Relaxed structures: Mg2Pd8Zn

In Mg2Pd8Zn, one Mg atom in 6 was replaced by Li, Cd or In. All runs used one cell of 33 atoms, in which the atoms and the lattice relaxed.

Mg2Pd8Zn (Cmmm), relaxed in r2SCAN:
{"group": "Cmmm", "cell": {"a": 5.614, "b": 5.619, "c": 10.825}, "sites": [["Mg", "4k", 0, 0, 0.3243], ["Pd", "4f", 0.25, 0.25, 0.5], ["Pd", "4l", 0, 0.5, 0.3203], ["Pd", "8m", 0.25, 0.25, 0.1418], ["Zn", "2a", 0, 0, 0]]}

Mg2Pd8Zn (Cmmm), relaxed in PBEsol:
{"group": "Cmmm", "cell": {"a": 5.583, "b": 5.586, "c": 10.739}, "sites": [["Mg", "4k", 0, 0, 0.3238], ["Pd", "4f", 0.25, 0.25, 0.5], ["Pd", "4l", 0, 0.5, 0.3204], ["Pd", "8m", 0.25, 0.25, 0.142], ["Zn", "2a", 0, 0, 0]]}

Mg2Pd8Zn (Cmmm), relaxed in HSE06:
{"group": "Cmmm", "cell": {"a": 5.618, "b": 5.622, "c": 10.932}, "sites": [["Mg", "4k", 0, 0, 0.3252], ["Pd", "4f", 0.25, 0.25, 0.5], ["Pd", "4l", 0, 0.5, 0.3202], ["Pd", "8m", 0.25, 0.25, 0.1419], ["Zn", "2a", 0, 0, 0]]}

Li substituting for Mg in Mg2Pd8Zn (Cmmm), 1 in 6, relaxed in r2SCAN:
{"group": "Cmm2", "cell": {"a": 5.608, "b": 16.809, "c": 10.793}, "sites": [["Li", "2a", 0, 0, 0.3258], ["Mg", "2a", 0, 0, 0.6751], ["Mg", "4e", 0, 0.3326, 0.3243], ["Mg", "4e", 0, 0.3339, 0.6744], ["Pd", "2b", 0, 0.5, 0.321], ["Pd", "2b", 0, 0.5, 0.6784], ["Pd", "4c", 0.25, 0.25, 0.142], ["Pd", "4c", 0.25, 0.25, 0.4995], ["Pd", "4c", 0.25, 0.25, 0.8583], ["Pd", "4e", 0, 0.1663, 0.3205], ["Pd", "4e", 0, 0.1663, 0.6788], ["Pd", "8f", 0.249, 0.083, 0.498], ["Pd", "8f", 0.2496, 0.0829, 0.1443], ["Pd", "8f", 0.2497, 0.0832, 0.858], ["Zn", "2a", 0, 0, 0.001], ["Zn", "4e", 0, 0.3343, 0.001]]}

Li substituting for Mg in Mg2Pd8Zn (Cmmm), 1 in 6, relaxed in PBEsol:
{"group": "Cmm2", "cell": {"a": 5.569, "b": 16.691, "c": 10.733}, "sites": [["Li", "2a", 0, 0, 0.3258], ["Mg", "2a", 0, 0, 0.6751], ["Mg", "4e", 0, 0.3326, 0.3236], ["Mg", "4e", 0, 0.3338, 0.6751], ["Pd", "2b", 0, 0.5, 0.3215], ["Pd", "2b", 0, 0.5, 0.6778], ["Pd", "4c", 0.25, 0.25, 0.1416], ["Pd", "4c", 0.25, 0.25, 0.4994], ["Pd", "4c", 0.25, 0.25, 0.8589], ["Pd", "4e", 0, 0.1664, 0.3204], ["Pd", "4e", 0, 0.1666, 0.6788], ["Pd", "8f", 0.2486, 0.083, 0.4977], ["Pd", "8f", 0.249, 0.0827, 0.1452], ["Pd", "8f", 0.2496, 0.0831, 0.8573], ["Zn", "2a", 0, 0, 0.0009], ["Zn", "4e", 0, 0.335, 0.0012]]}

Li substituting for Mg in Mg2Pd8Zn (Cmmm), 1 in 6, relaxed in HSE06:
{"group": "Cmm2", "cell": {"a": 5.624, "b": 16.862, "c": 10.847}, "sites": [["Li", "2a", 0, 0, 0.3274], ["Mg", "2a", 0, 0, 0.6739], ["Mg", "4e", 0, 0.3326, 0.3251], ["Mg", "4e", 0, 0.3339, 0.6737], ["Pd", "2b", 0, 0.5, 0.3218], ["Pd", "2b", 0, 0.5, 0.6776], ["Pd", "4c", 0.25, 0.25, 0.1418], ["Pd", "4c", 0.25, 0.25, 0.4997], ["Pd", "4c", 0.25, 0.25, 0.8582], ["Pd", "4e", 0, 0.1664, 0.6784], ["Pd", "4e", 0, 0.1668, 0.321], ["Pd", "8f", 0.2493, 0.0832, 0.4983], ["Pd", "8f", 0.2496, 0.0831, 0.8573], ["Pd", "8f", 0.2498, 0.083, 0.1447], ["Zn", "2a", 0, 0, 0.001], ["Zn", "4e", 0, 0.3347, 0.0007]]}

Cd substituting for Mg in Mg2Pd8Zn (Cmmm), 1 in 6, relaxed in r2SCAN:
{"group": "Cmm2", "cell": {"a": 5.625, "b": 16.861, "c": 10.86}, "sites": [["Cd", "2a", 0, 0, 0.3221], ["Mg", "2a", 0, 0, 0.6768], ["Mg", "4e", 0, 0.3332, 0.6762], ["Mg", "4e", 0, 0.3332, 0.3245], ["Pd", "2b", 0, 0.5, 0.3203], ["Pd", "2b", 0, 0.5, 0.6807], ["Pd", "4c", 0.25, 0.25, 0.1415], ["Pd", "4c", 0.25, 0.25, 0.5008], ["Pd", "4c", 0.25, 0.25, 0.8578], ["Pd", "4e", 0, 0.1668, 0.6804], ["Pd", "4e", 0, 0.1677, 0.3204], ["Pd", "8f", 0.2488, 0.4161, 0.502], ["Pd", "8f", 0.2488, 0.4161, 0.1396], ["Pd", "8f", 0.2498, 0.4166, 0.8582], ["Zn", "2a", 0, 0, 0.9991], ["Zn", "4e", 0, 0.3327, 0.9992]]}

Cd substituting for Mg in Mg2Pd8Zn (Cmmm), 1 in 6, relaxed in PBEsol:
{"group": "Cmm2", "cell": {"a": 5.591, "b": 16.765, "c": 10.767}, "sites": [["Cd", "2a", 0, 0, 0.322], ["Mg", "2a", 0, 0, 0.6771], ["Mg", "4e", 0, 0.3332, 0.6767], ["Mg", "4e", 0, 0.3333, 0.3239], ["Pd", "2b", 0, 0.5, 0.3205], ["Pd", "2b", 0, 0.5, 0.6803], ["Pd", "4c", 0.25, 0.25, 0.1418], ["Pd", "4c", 0.25, 0.25, 0.5007], ["Pd", "4c", 0.25, 0.25, 0.8576], ["Pd", "4e", 0, 0.1668, 0.6801], ["Pd", "4e", 0, 0.1675, 0.3206], ["Pd", "8f", 0.2489, 0.4161, 0.5017], ["Pd", "8f", 0.249, 0.4162, 0.1401], ["Pd", "8f", 0.2498, 0.4166, 0.858], ["Zn", "2a", 0, 0, 0.9992], ["Zn", "4e", 0, 0.3328, 0.9993]]}

Cd substituting for Mg in Mg2Pd8Zn (Cmmm), 1 in 6, relaxed in HSE06:
{"group": "Cmm2", "cell": {"a": 5.613, "b": 16.826, "c": 11.029}, "sites": [["Cd", "2a", 0, 0, 0.3226], ["Mg", "2a", 0, 0, 0.6759], ["Mg", "4e", 0, 0.3332, 0.6756], ["Mg", "4e", 0, 0.3333, 0.3252], ["Pd", "2b", 0, 0.5, 0.3197], ["Pd", "2b", 0, 0.5, 0.6813], ["Pd", "4c", 0.25, 0.25, 0.1412], ["Pd", "4c", 0.25, 0.25, 0.5008], ["Pd", "4c", 0.25, 0.25, 0.858], ["Pd", "4e", 0, 0.1669, 0.681], ["Pd", "4e", 0, 0.1678, 0.3197], ["Pd", "8f", 0.2489, 0.4161, 0.5021], ["Pd", "8f", 0.2489, 0.4161, 0.1395], ["Pd", "8f", 0.2499, 0.4166, 0.8584], ["Zn", "2a", 0, 0, 0.9992], ["Zn", "4e", 0, 0.3328, 0.9992]]}

In substituting for Mg in Mg2Pd8Zn (Cmmm), 1 in 6, relaxed in r2SCAN:
{"group": "Cmm2", "cell": {"a": 5.64, "b": 16.922, "c": 10.801}, "sites": [["In", "2a", 0, 0, 0.3238], ["Mg", "2a", 0, 0, 0.6772], ["Mg", "4e", 0, 0.3327, 0.3244], ["Mg", "4e", 0, 0.333, 0.6767], ["Pd", "2b", 0, 0.5, 0.3196], ["Pd", "2b", 0, 0.5, 0.6804], ["Pd", "4c", 0.25, 0.25, 0.1407], ["Pd", "4c", 0.25, 0.25, 0.5012], ["Pd", "4c", 0.25, 0.25, 0.8583], ["Pd", "4e", 0, 0.1668, 0.6807], ["Pd", "4e", 0, 0.1676, 0.32], ["Pd", "8f", 0.2491, 0.4162, 0.5015], ["Pd", "8f", 0.2495, 0.4165, 0.8584], ["Pd", "8f", 0.2499, 0.4163, 0.1397], ["Zn", "2a", 0, 0, 0.9981], ["Zn", "4e", 0, 0.333, 0.9993]]}

In substituting for Mg in Mg2Pd8Zn (Cmmm), 1 in 6, relaxed in PBEsol:
{"group": "Cmm2", "cell": {"a": 5.608, "b": 16.824, "c": 10.715}, "sites": [["In", "2a", 0, 0, 0.3237], ["Mg", "2a", 0, 0, 0.6773], ["Mg", "4e", 0, 0.3329, 0.324], ["Mg", "4e", 0, 0.333, 0.6769], ["Pd", "2b", 0, 0.5, 0.3197], ["Pd", "2b", 0, 0.5, 0.6804], ["Pd", "4c", 0.25, 0.25, 0.141], ["Pd", "4c", 0.25, 0.25, 0.5011], ["Pd", "4c", 0.25, 0.25, 0.8581], ["Pd", "4e", 0, 0.1668, 0.6805], ["Pd", "4e", 0, 0.1676, 0.3201], ["Pd", "8f", 0.2491, 0.4161, 0.5015], ["Pd", "8f", 0.2497, 0.4165, 0.8581], ["Pd", "8f", 0.2499, 0.4163, 0.1401], ["Zn", "2a", 0, 0, 0.9982], ["Zn", "4e", 0, 0.333, 0.9993]]}

In substituting for Mg in Mg2Pd8Zn (Cmmm), 1 in 6, relaxed in HSE06:
{"group": "Cmm2", "cell": {"a": 5.63, "b": 16.886, "c": 10.965}, "sites": [["In", "2a", 0, 0, 0.3244], ["Mg", "2a", 0, 0, 0.6763], ["Mg", "4e", 0, 0.3328, 0.3251], ["Mg", "4e", 0, 0.333, 0.6758], ["Pd", "2b", 0, 0.5, 0.319], ["Pd", "2b", 0, 0.5, 0.6808], ["Pd", "4c", 0.25, 0.25, 0.141], ["Pd", "4c", 0.25, 0.25, 0.5008], ["Pd", "4c", 0.25, 0.25, 0.8585], ["Pd", "4e", 0, 0.1668, 0.6811], ["Pd", "4e", 0, 0.167, 0.3194], ["Pd", "8f", 0.2493, 0.4163, 0.5012], ["Pd", "8f", 0.2494, 0.4165, 0.8587], ["Pd", "8f", 0.2499, 0.4165, 0.1397], ["Zn", "2a", 0, 0, 0.9983], ["Zn", "4e", 0, 0.3329, 0.9995]]}
